Relaxed structures: Nb

Films of Nb with (111) faces were cut to different thicknesses. Each has the bulk's composition, and bare surfaces. The in-plane lattice was held at the bulk's, and all atoms relaxed.

The (111) surface of Nb (Im-3m), 4.7 Å film, relaxed in LDA (Quantum ESPRESSO):
5
Lattice="4.5931 0 0 -2.2966 3.9778 0 0 0 16.7479" pbc="T T F"
Nb 0 2.652 6.733
Nb 2.297 1.326 7.521
Nb 0 0 8.374
Nb 0 2.652 9.227
Nb 2.297 1.326 10.014

The (111) surface of Nb (Im-3m), 5.6 Å film, relaxed in LDA (Quantum ESPRESSO):
6
Lattice="4.5931 0 0 -2.2966 3.9778 0 0 0 17.6848" pbc="T T F"
Nb 0 2.652 6.788
Nb 2.297 1.326 7.525
Nb 0 0 8.31
Nb 0 2.652 9.375
Nb 2.297 1.326 10.16
Nb 0 0 10.897

The (111) surface of Nb (Im-3m), 6.6 Å film, relaxed in LDA (Quantum ESPRESSO):
7
Lattice="4.5931 0 0 -2.2966 3.9778 0 0 0 18.6218" pbc="T T F"
Nb 0 2.652 6.832
Nb 2.297 1.326 7.5
Nb 0 0 8.328
Nb 0 2.652 9.311
Nb 2.297 1.326 10.294
Nb 0 0 11.122
Nb 0 2.652 11.79

The (111) surface of Nb (Im-3m), 7.5 Å film, relaxed in LDA (Quantum ESPRESSO):
8
Lattice="4.5931 0 0 -2.2966 3.9778 0 0 0 19.5588" pbc="T T F"
Nb 0 2.652 6.811
Nb 2.297 1.326 7.478
Nb 0 0 8.297
Nb 0 2.652 9.372
Nb 2.297 1.326 10.186
Nb 0 0 11.262
Nb 0 2.652 12.081
Nb 2.297 1.326 12.748
